Relaxed structures: YPd3Au4

Films of YPd3Au4 with (100) faces were cut to different thicknesses. Each has the bulk's composition, and bare surfaces. Indices refer to the conventional cell of the ordered crystal (Immm). On the tetragonal axes of the simpler crystal in which Y and Pd aren't told apart, (100) is of the type {100}. The in-plane lattice was held at the bulk's, and all atoms relaxed.

YPd3Au4 (Immm), relaxed in PBEsol:
{"group": "Immm", "cell": {"a": 3.956, "b": 4.108, "c": 16.621}, "sites": [["Au", "4i", 0, 0, 0.2531], ["Au", "4j", 0, 0.5, 0.1259], ["Pd", "2c", 0, 0, 0.5], ["Pd", "4j", 0, 0.5, 0.3736], ["Y", "2a", 0, 0, 0]]}

The (100) surface of YPd3Au4 (Immm), 4.0 Å film, relaxed in r2SCAN:
16
Lattice="16.8386 0 0 0 4.149 0 0 0 14.9783" pbc="T T F"
Y 8.419 2.075 6.345
Au 4.156 2.075 6.418
Au 12.683 2.075 6.418
Au 6.123 0 6.451
Au 10.715 0 6.451
Pd 2.087 0 6.772
Pd 14.751 0 6.772
Pd 0 2.075 6.889
Pd 8.419 0 8.09
Pd 6.332 2.075 8.207
Pd 10.507 2.075 8.207
Au 2.296 2.075 8.528
Au 14.543 2.075 8.528
Y 0 0 8.634
Au 4.263 0 8.56
Au 12.575 0 8.56

The (100) surface of YPd3Au4 (Immm), 4.0 Å film, relaxed in PBEsol:
16
Lattice="16.6213 0 0 0 4.108 0 0 0 14.9783" pbc="T T F"
Y 8.311 2.054 6.279
Au 6.035 0 6.423
Au 10.587 0 6.423
Au 4.09 2.054 6.452
Au 12.531 2.054 6.452
Pd 2.034 0 6.801
Pd 14.587 0 6.801
Pd 0 2.054 6.947
Pd 8.311 0 8.031
Pd 6.276 2.054 8.178
Pd 10.345 2.054 8.178
Au 4.221 0 8.526
Au 12.401 0 8.526
Au 2.276 2.054 8.555
Au 14.345 2.054 8.555
Y 0 0 8.699

The (100) surface of YPd3Au4 (Immm), 5.9 Å film, relaxed in r2SCAN:
24
Lattice="16.8386 0 0 0 4.149 0 0 0 16.9566" pbc="T T F"
Y 8.419 2.075 6.445
Au 4.202 2.075 6.469
Au 12.637 2.075 6.469
Pd 2.162 0 6.56
Au 6.226 0 6.575
Au 10.613 0 6.575
Pd 14.676 0 6.56
Pd 0 2.075 6.588
Y 0 0 8.478
Au 4.159 0 8.478
Pd 8.419 0 8.478
Au 12.679 0 8.478
Au 2.151 2.075 8.478
Pd 6.398 2.075 8.478
Pd 10.441 2.075 8.478
Au 14.687 2.075 8.478
Pd 2.162 0 10.396
Au 6.226 0 10.382
Au 10.613 0 10.382
Pd 14.676 0 10.396
Pd 0 2.075 10.369
Au 4.202 2.075 10.488
Y 8.419 2.075 10.511
Au 12.637 2.075 10.488

The (100) surface of YPd3Au4 (Immm), 5.9 Å film, relaxed in PBEsol:
24
Lattice="16.6213 0 0 0 4.108 0 0 0 16.9566" pbc="T T F"
Au 4.154 2.054 6.48
Y 8.311 2.054 6.451
Au 12.468 2.054 6.48
Pd 2.127 0 6.567
Au 6.135 0 6.6
Au 10.487 0 6.6
Pd 14.494 0 6.567
Pd 0 2.054 6.597
Y 0 0 8.478
Au 4.097 0 8.478
Pd 8.311 0 8.478
Au 12.524 0 8.478
Au 2.128 2.054 8.478
Pd 6.306 2.054 8.478
Pd 10.315 2.054 8.478
Au 14.493 2.054 8.478
Pd 2.127 0 10.389
Au 6.135 0 10.356
Au 10.487 0 10.356
Pd 14.494 0 10.389
Pd 0 2.054 10.359
Au 4.154 2.054 10.476
Y 8.311 2.054 10.505
Au 12.468 2.054 10.476

The (100) surface of YPd3Au4 (Immm), 7.9 Å film, relaxed in r2SCAN:
32
Lattice="16.8386 0 0 0 4.149 0 0 0 18.9349" pbc="T T F"
Y 8.419 2.075 6.378
Au 6.209 0 6.492
Au 10.63 0 6.492
Au 4.157 2.075 6.476
Au 12.681 2.075 6.476
Pd 2.17 0 6.64
Pd 14.668 0 6.64
Pd 0 2.075 6.632
Pd 8.419 0 8.317
Pd 6.359 2.075 8.377
Pd 10.48 2.075 8.377
Y 0 0 8.48
Au 4.217 0 8.489
Au 12.621 0 8.489
Au 2.123 2.075 8.547
Au 14.715 2.075 8.547
Au 6.296 0 10.388
Au 10.543 0 10.388
Au 4.202 2.075 10.446
Au 12.637 2.075 10.446
Y 8.419 2.075 10.455
Pd 2.061 0 10.558
Pd 14.778 0 10.558
Pd 0 2.075 10.618
Pd 8.419 0 12.303
Pd 6.249 2.075 12.295
Pd 10.59 2.075 12.295
Au 2.21 2.075 12.443
Au 14.628 2.075 12.443
Au 4.262 0 12.459
Au 12.577 0 12.459
Y 0 0 12.556

The (100) surface of YPd3Au4 (Immm), 7.9 Å film, relaxed in PBEsol:
32
Lattice="16.6213 0 0 0 4.108 0 0 0 18.9349" pbc="T T F"
Y 8.311 2.054 6.388
Au 6.108 0 6.525
Au 10.513 0 6.525
Au 4.101 2.054 6.497
Au 12.52 2.054 6.497
Pd 2.13 0 6.654
Pd 14.492 0 6.654
Pd 0 2.054 6.659
Pd 8.311 0 8.312
Pd 6.264 2.054 8.384
Pd 10.357 2.054 8.384
Y 0 0 8.501
Au 4.149 0 8.497
Au 12.473 0 8.497
Au 2.098 2.054 8.554
Au 14.523 2.054 8.554
Au 6.212 0 10.381
Au 10.409 0 10.381
Au 4.162 2.054 10.438
Y 8.311 2.054 10.434
Au 12.459 2.054 10.438
Pd 2.046 0 10.551
Pd 14.575 0 10.551
Pd 0 2.054 10.623
Pd 8.311 0 12.275
Pd 6.181 2.054 12.281
Pd 10.44 2.054 12.281
Au 4.21 0 12.437
Au 12.412 0 12.437
Au 2.203 2.054 12.41
Au 14.419 2.054 12.41
Y 0 0 12.546

The (100) surface of YPd3Au4 (Immm), 9.9 Å film, relaxed in r2SCAN:
40
Lattice="16.8386 0 0 0 4.149 0 0 0 20.9131" pbc="T T F"
Y 8.419 2.075 6.419
Au 6.239 0 6.542
Au 10.599 0 6.542
Au 4.208 2.075 6.487
Au 12.63 2.075 6.487
Pd 2.214 0 6.597
Pd 14.625 0 6.597
Pd 0 2.075 6.559
Y 0 0 8.401
Pd 8.419 0 8.388
Au 4.234 0 8.498
Au 12.604 0 8.498
Au 2.13 2.075 8.483
Pd 6.358 2.075 8.452
Pd 10.48 2.075 8.452
Au 14.709 2.075 8.483
Pd 2.084 0 10.457
Au 6.295 0 10.457
Au 10.544 0 10.457
Pd 14.754 0 10.457
Pd 0 2.075 10.457
Au 4.167 2.075 10.457
Y 8.419 2.075 10.457
Au 12.672 2.075 10.457
Au 4.234 0 12.415
Au 12.604 0 12.415
Au 2.13 2.075 12.43
Au 14.709 2.075 12.43
Y 0 0 12.512
Pd 8.419 0 12.525
Pd 6.358 2.075 12.461
Pd 10.48 2.075 12.461
Pd 2.214 0 14.316
Pd 14.625 0 14.316
Au 6.239 0 14.371
Au 10.599 0 14.371
Pd 0 2.075 14.354
Au 4.208 2.075 14.426
Au 12.63 2.075 14.426
Y 8.419 2.075 14.494

The (100) surface of YPd3Au4 (Immm), 9.9 Å film, relaxed in PBEsol:
40
Lattice="16.6213 0 0 0 4.108 0 0 0 20.9131" pbc="T T F"
Y 8.311 2.054 6.44
Au 4.153 2.054 6.515
Au 12.468 2.054 6.515
Pd 2.177 0 6.614
Au 6.142 0 6.581
Au 10.48 0 6.581
Pd 14.445 0 6.614
Pd 0 2.054 6.587
Y 0 0 8.419
Pd 8.311 0 8.397
Au 4.166 0 8.512
Au 12.455 0 8.512
Au 2.107 2.054 8.496
Pd 6.268 2.054 8.467
Pd 10.354 2.054 8.467
Au 14.514 2.054 8.496
Pd 2.064 0 10.457
Au 6.211 0 10.457
Au 10.41 0 10.457
Pd 14.557 0 10.457
Pd 0 2.054 10.457
Au 4.123 2.054 10.457
Y 8.311 2.054 10.457
Au 12.498 2.054 10.457
Au 4.166 0 12.401
Au 12.455 0 12.401
Au 2.107 2.054 12.417
Pd 6.268 2.054 12.446
Pd 10.354 2.054 12.446
Au 14.514 2.054 12.417
Y 0 0 12.494
Pd 8.311 0 12.516
Pd 2.177 0 14.299
Au 6.142 0 14.332
Au 10.48 0 14.332
Pd 14.445 0 14.299
Pd 0 2.054 14.327
Au 4.153 2.054 14.398
Au 12.468 2.054 14.398
Y 8.311 2.054 14.473
